Relaxed structures: In4TeSe2S

In In4TeSe2S, a fraction x of the In atoms was replaced by Ga. Every composition used one cell of 8 atoms with 4 of these sites, and the atoms and the lattice relaxed.

In4TeSe2S (Pm), relaxed in r2SCAN+D3(BJ) (VASP):
{"group": "Pm", "cell": {"a": 7.003, "b": 4.063, "c": 8.949, "beta": 105.26}, "sites": [["In", "1a", 0.0016, 0, 0.0051], ["In", "1a", 0.1004, 0, 0.327], ["In", "1b", 0.5035, 0.5, 0.0067], ["In", "1b", 0.6184, 0.5, 0.3301], ["S", "1a", 0.8188, 0, 0.4549], ["Se", "1a", 0.6196, 0, 0.8605], ["Se", "1b", 0.12, 0.5, 0.861], ["Te", "1b", 0.3331, 0.5, 0.5009]]}

In4TeSe2S (Pm), relaxed in rev-vdW-DF2 (VASP):
{"group": "Pm", "cell": {"a": 7.059, "b": 4.095, "c": 8.878, "beta": 105.51}, "sites": [["In", "1a", 0.0008, 0, 0.0018], ["In", "1a", 0.1005, 0, 0.329], ["In", "1b", 0.5035, 0.5, 0.005], ["In", "1b", 0.6194, 0.5, 0.3338], ["S", "1a", 0.8214, 0, 0.4618], ["Se", "1a", 0.6172, 0, 0.8538], ["Se", "1b", 0.1185, 0.5, 0.8541], ["Te", "1b", 0.3341, 0.5, 0.5068]]}

In4TeSe2S (Pm), relaxed in LDA (SIESTA):
{"group": "Pm", "cell": {"a": 6.96, "b": 4.035, "c": 8.66, "beta": 105.62}, "sites": [["In", "1a", 0.0003, 0, 0.0011], ["In", "1a", 0.0991, 0, 0.3298], ["In", "1b", 0.5038, 0.5, 0.0042], ["In", "1b", 0.621, 0.5, 0.3348], ["S", "1a", 0.8226, 0, 0.4675], ["Se", "1a", 0.616, 0, 0.8493], ["Se", "1b", 0.1178, 0.5, 0.8506], ["Te", "1b", 0.3348, 0.5, 0.5089]]}

In3GaTeSe2S (Pm), relaxed in rev-vdW-DF2 (VASP):
{"group": "Pm", "cell": {"a": 6.954, "b": 4.035, "c": 8.7, "beta": 105.3}, "sites": [["Ga", "1a", 0.0936, 0, 0.3355], ["In", "1a", 0.0033, 0, 0.0202], ["In", "1b", 0.5054, 0.5, 0.9978], ["In", "1b", 0.6246, 0.5, 0.3305], ["S", "1a", 0.8347, 0, 0.4641], ["Se", "1a", 0.6234, 0, 0.8448], ["Se", "1b", 0.1154, 0.5, 0.8614], ["Te", "1b", 0.315, 0.5, 0.4918]]}

In2Ga2TeSe2S (Pm), relaxed in rev-vdW-DF2 (VASP):
{"group": "Pm", "cell": {"a": 6.836, "b": 3.925, "c": 8.68, "beta": 104.62}, "sites": [["Ga", "1a", 0.9973, 0, 0.9954], ["Ga", "1b", 0.6178, 0.5, 0.3403], ["In", "1a", 0.094, 0, 0.3082], ["In", "1b", 0.5131, 0.5, 0.0255], ["S", "1a", 0.8071, 0, 0.4504], ["Se", "1a", 0.6328, 0, 0.8609], ["Se", "1b", 0.1184, 0.5, 0.865], ["Te", "1b", 0.3349, 0.5, 0.5004]]}

In2Ga2TeSe2S (Pm), relaxed in LDA (SIESTA):
{"group": "Pm", "cell": {"a": 6.744, "b": 3.875, "c": 8.484, "beta": 104.62}, "sites": [["Ga", "1a", 0.998, 0, 0.996], ["Ga", "1b", 0.6184, 0.5, 0.34], ["In", "1a", 0.0923, 0, 0.3101], ["In", "1b", 0.5135, 0.5, 0.0236], ["S", "1a", 0.8071, 0, 0.4551], ["Se", "1a", 0.6322, 0, 0.8564], ["Se", "1b", 0.1188, 0.5, 0.8624], ["Te", "1b", 0.335, 0.5, 0.5025]]}

InGa3TeSe2S (Pm), relaxed in rev-vdW-DF2 (VASP):
{"group": "Pm", "cell": {"a": 6.7, "b": 3.88, "c": 8.683, "beta": 105.64}, "sites": [["Ga", "1a", 0.0012, 0, 0.9998], ["Ga", "1b", 0.5024, 0.5, 0.0241], ["Ga", "1b", 0.6099, 0.5, 0.3213], ["In", "1a", 0.1051, 0, 0.3108], ["S", "1a", 0.8041, 0, 0.4363], ["Se", "1a", 0.6174, 0, 0.8827], ["Se", "1b", 0.1235, 0.5, 0.8664], ["Te", "1b", 0.3518, 0.5, 0.5047]]}

Ga4TeSe2S (Pm), relaxed in rev-vdW-DF2 (VASP):
{"group": "Pm", "cell": {"a": 6.6, "b": 3.833, "c": 8.468, "beta": 105.15}, "sites": [["Ga", "1a", 0.0057, 0, 0.0175], ["Ga", "1a", 0.0938, 0, 0.3165], ["Ga", "1b", 0.5084, 0.5, 0.0176], ["Ga", "1b", 0.616, 0.5, 0.3183], ["S", "1a", 0.8142, 0, 0.4409], ["Se", "1a", 0.6247, 0, 0.8733], ["Se", "1b", 0.1253, 0.5, 0.8755], ["Te", "1b", 0.3273, 0.5, 0.4867]]}

Ga4TeSe2S (Pm), relaxed in LDA (SIESTA):
{"group": "Pm", "cell": {"a": 6.519, "b": 3.784, "c": 8.301, "beta": 105.13}, "sites": [["Ga", "1a", 0.0055, 0, 0.017], ["Ga", "1a", 0.0926, 0, 0.3173], ["Ga", "1b", 0.509, 0.5, 0.017], ["Ga", "1b", 0.617, 0.5, 0.3189], ["S", "1a", 0.8144, 0, 0.4451], ["Se", "1a", 0.6241, 0, 0.8694], ["Se", "1b", 0.1253, 0.5, 0.8729], ["Te", "1b", 0.3275, 0.5, 0.4886]]}
